Magnetic moments of Sr2Hg3Mn7O14 (C2/m)

The starting structure is that of Ba2Pd7Hg3O14 (C2/m), with Pd replaced by Mn, and Ba replaced by Sr.

VASP relaxed the atoms and the lattice in PBE+U, with PBE PAW potentials (O, Mn_pv, Sr_sv, Hg), a 520 eV cutoff, Gaussian smearing of 0.05 eV, U = 3.9 eV on Mn d and 4×4×2 k-points along the computed cell's own vectors. r2SCAN was run once at that geometry, with no U, from the same starting spins. The spins are collinear and spin–orbit coupling is left out, so no moment has an orbital part. An atom's moment is the part within a sphere round it, so the atoms' moments needn't add up to the cell's. In a test, such moments on V to Ni lay typically 0.2 to 0.4 μB from measured ordered moments. In a test, a search of spin orders like the one below ended with antiparallel spins for three in four known antiferromagnets, and with parallel ones for seven in eight ferromagnets.

Computing times, on virtual CPUs of a shared Intel Xeon server
Method | k-points | Work | Runs | Total CPU time
PBE+U (VASP) | 4×4×2 | 1 cell of 26 atoms, relaxed | 6 | 4.6 h
r2SCAN (VASP) | 4×4×2 | 1 cell of 26 atoms, fixed geometry | 1 | 94 min
A total includes any relaxation, mostly from another method's geometry, and further runs for band edges, spin states, other properties or references, whose cells and meshes can differ.

The atoms moved far, or the cell changed much in shape, as it relaxed. So its bonds may not be those of the starting structure. In a metal, r2SCAN tends to overstate moments. The PBE+U formation energy is against the pure elements, each relaxed by the same method but with no U on Mn. It includes the fitted corrections of Wang et al. (2021) that the Materials Project uses: −0.687 eV for each O and −1.668 eV for each Mn. In a test on known compounds, such values lay typically 0.05 eV per atom from measured enthalpies, and over 0.18 in one case of ten. It doesn't show whether the crystal is stable against other compounds.

Property | Method and value
Net spin moment of the 26-atom cell | PBE+U gives 27.00 μB, r2SCAN gives 26.95 μB
Formation energy | PBE+U gives −1.794 eV/atom
Volume | PBE+U gives 14.04 Å³ per atom

In PBE+U the state given has parallel spins, and no gap or one of under 0.1 eV. Its spins started with sizes of 5 μB on Mn. The crystal was first relaxed from a start with parallel spins, and two other patterns of signs were then tried at that geometry. The first state is the one given. The nearest other had antiparallel spins that don't cancel, with a net moment of 3.26 μB for this cell, and lay 22 meV per atom of Mn above it. An order that wasn't tried may lie lower. The relaxation kept the symmetry of the atoms and their starting spins. Any distortions of under 0.02 Å were then averaged out.

The crystal is monoclinic, C2/m (No. 12), with a = 11.345 Å, b = 6.151 Å, c = 10.486 Å, β = 93.7°. These and the sites are of the conventional cell, and the computed one has 26 atoms.

Element | Site | Position | Spin moment in PBE+U (μB) | Spin moment in r2SCAN (μB)
O | 8j | 0.4072, 0.2888, 0.0934 | −0.10 | −0.04
O | 4i | 0.6977, 0, 0.0944 | −0.03 | 0.05
O | 8j | 0.3271, 0.2547, 0.3395 | −0.08 | −0.02
O | 4i | 0.3409, 0, 0.5521 | −0.04 | 0.02
O | 4i | 0.0390, 0, 0.3137 | 0.02 | 0.05
Mn | 2a | 0, 0, 0 | 3.97 | 3.80
Mn | 4i | 0.1418, 0, 0.7699 | 3.90 | 3.72
Mn | 4e | 1/4, 1/4, 0 | 3.76 | 3.56
Mn | 4f | 1/4, 1/4, 1/2 | 3.88 | 3.72
Sr | 4i | 0.5031, 0, 0.2626 | 0.01 | 0.01
Hg | 4i | 0.2031, 0, 0.2077 | −0.03 | 0.01
Hg | 2c | 0, 0, 1/2 | 0.02 | 0.03